Relaxed structures: Y2Ni7

In Y2Ni7, a fraction x of the Y atoms was replaced by La. Every composition used one cell of 18 atoms with 4 of these sites, and the atoms and the lattice relaxed.

Y2Ni7 (R-3m), spin-polarized, relaxed in r2SCAN:
{"group": "R-3m", "cell": {"a": 4.897, "c": 35.916}, "sites": [["Ni", "3a", 0, 0, 0], ["Ni", "6c", 0, 0, 0.1119], ["Ni", "6c", 0, 0, 0.2217], ["Ni", "9d", 0, 0.5, 0.5], ["Ni", "18h", 0.0005, 0.5003, 0.3908], ["Y", "6c", 0, 0, 0.3531], ["Y", "6c", 0, 0, 0.4496]]}

Y2Ni7 (R-3m), spin-polarized, relaxed in PBEsol:
{"group": "R-3m", "cell": {"a": 4.866, "c": 35.708}, "sites": [["Ni", "3a", 0, 0, 0], ["Ni", "6c", 0, 0, 0.1118], ["Ni", "6c", 0, 0, 0.2217], ["Ni", "9d", 0, 0.5, 0.5], ["Ni", "18h", 0.0006, 0.5003, 0.3905], ["Y", "6c", 0, 0, 0.3529], ["Y", "6c", 0, 0, 0.4494]]}

LaY3Ni14 (R3m), spin-polarized, relaxed in PBEsol:
{"group": "R3m", "cell": {"a": 4.876, "c": 36.034}, "sites": [["La", "3a", 0, 0, 0.6463], ["Ni", "3a", 0, 0, 0.0008], ["Ni", "3a", 0, 0, 0.1125], ["Ni", "3a", 0, 0, 0.2211], ["Ni", "3a", 0, 0, 0.7787], ["Ni", "3a", 0, 0, 0.8876], ["Ni", "9b", 0.0001, 0.5001, 0.4999], ["Ni", "9b", 0.1668, 0.3336, 0.9418], ["Ni", "9b", 0.167, 0.334, 0.725], ["Y", "3a", 0, 0, 0.3536], ["Y", "3a", 0, 0, 0.4496], ["Y", "3a", 0, 0, 0.5495]]}

LaYNi7 (R3m), spin-polarized, relaxed in PBEsol:
{"group": "R3m", "cell": {"a": 4.911, "c": 36.066}, "sites": [["La", "3a", 0, 0, 0.3537], ["La", "3a", 0, 0, 0.5508], ["Ni", "3a", 0, 0, 0.112], ["Ni", "3a", 0, 0, 0.2216], ["Ni", "3a", 0, 0, 0.7785], ["Ni", "3a", 0, 0, 0.8876], ["Ni", "3a", 0, 0, 0.9996], ["Ni", "9b", 0.0003, 0.5001, 0.3914], ["Ni", "9b", 0.0007, 0.5003, 0.6093], ["Ni", "9b", 0.1668, 0.3337, 0.8325], ["Y", "3a", 0, 0, 0.4496], ["Y", "3a", 0, 0, 0.6472]]}

La3YNi14 (R3m), spin-polarized, relaxed in PBEsol:
{"group": "R3m", "cell": {"a": 4.948, "c": 36.028}, "sites": [["La", "3a", 0, 0, 0.4486], ["La", "3a", 0, 0, 0.5509], ["La", "3a", 0, 0, 0.6464], ["Ni", "3a", 0, 0, 0.0007], ["Ni", "3a", 0, 0, 0.112], ["Ni", "3a", 0, 0, 0.2217], ["Ni", "3a", 0, 0, 0.7781], ["Ni", "3a", 0, 0, 0.8881], ["Ni", "9b", 0.0002, 0.5001, 0.5], ["Ni", "9b", 0.1669, 0.3339, 0.7239], ["Ni", "9b", 0.1669, 0.3339, 0.943], ["Y", "3a", 0, 0, 0.3528]]}

La2Ni7 (R-3m), spin-polarized, relaxed in r2SCAN:
{"group": "R-3m", "cell": {"a": 4.991, "c": 36.703}, "sites": [["La", "6c", 0, 0, 0.3539], ["La", "6c", 0, 0, 0.4493], ["Ni", "3a", 0, 0, 0], ["Ni", "6c", 0, 0, 0.1129], ["Ni", "6c", 0, 0, 0.2211], ["Ni", "9d", 0, 0.5, 0.5], ["Ni", "18h", 0.0013, 0.5007, 0.608]]}

La2Ni7 (R-3m), spin-polarized, relaxed in PBEsol:
{"group": "R-3m", "cell": {"a": 4.954, "c": 36.35}, "sites": [["La", "6c", 0, 0, 0.3536], ["La", "6c", 0, 0, 0.4493], ["Ni", "3a", 0, 0, 0], ["Ni", "6c", 0, 0, 0.1126], ["Ni", "6c", 0, 0, 0.2213], ["Ni", "9d", 0, 0.5, 0.5], ["Ni", "18h", 0.0009, 0.5004, 0.6084]]}
